Computed properties of CdSnSeTe (Amm2)

CdSnSeTe was built from PbSnSeTe (Amm2; itself made from PbSe by substitution) by replacing Pb by Cd.

The geometry is from r2SCAN+rVV10 (our DFT code, 500 eV cutoff) under symmetry constraints. Single-point runs followed with the hybrid HSE06 (VASP). Values from rVV10 (our DFT code) follow a separate relaxation.

Computing times, on virtual CPUs of a shared AMD EPYC server
Method | k-points | One run
r2SCAN+rVV10 (our DFT code) | 8×9×9 | 81 s on 1 CPU
r2SCAN+rVV10 (VASP) | 8×9×9 | not given
rVV10 (our DFT code) | 8×9×9 | 53 s on 1 CPU
SCAN (VASP) | 8×9×9 | not given
HSE06 (VASP) | 8×8×8 | not given
HISS (our DFT code) | 5×5×5 | 56 s on 2 CPUs
One run is the wall time to compute the 4-atom cell from scratch, at fixed geometry with those k-points, plus any analysis of its bands, orbitals and charges, which differs between methods. HSE06 (VASP) takes its exact exchange from every second k-point along each axis.

A machine-learned potential finds that this structure, once disturbed, distorts and gains at least 109 meV per atom. The Fermi velocity is from interpolated bands, which at times puts it 10 to 20% too low. HSE06 tends to make a metal's bands too wide and its moments too large, so a GGA is often nearer to measurement. The density of states is a broadened average over interpolated bands, and can be 20% or more from the value at the Fermi level itself.

{"space_group": "Amm2 (No. 38)", "abc_angstrom": [4.371, 4.091, 12.43], "angles": [90, 90, 90], "sites": [["Se", "2a", 0, 0, 0.1316], ["Sn", "2a", 0, 0, 0.3484], ["Te", "2b", 0.5, 0, 0.8807], ["Cd", "2b", 0.5, 0, 0.6393]]}

At 0 K, rVV10 finds it unstable against strain.

Property | r2SCAN+rVV10 | HSE06 | rVV10
Formation energy (eV/atom) | −0.292 | n/a | −0.241
Volume per atom (Å³) | 27.78 | n/a | 29.60
Density of states at E_F (states/eV per atom) | 0.31 | 0.26 | 0.39
Highest phonon at Γ (cm⁻¹) | n/a | n/a | 157
Mean Fermi velocity (10⁵ m/s) | 6.8 | 8.0 | 6.0

It has no band gap in r2SCAN+rVV10. It has none in HSE06 either.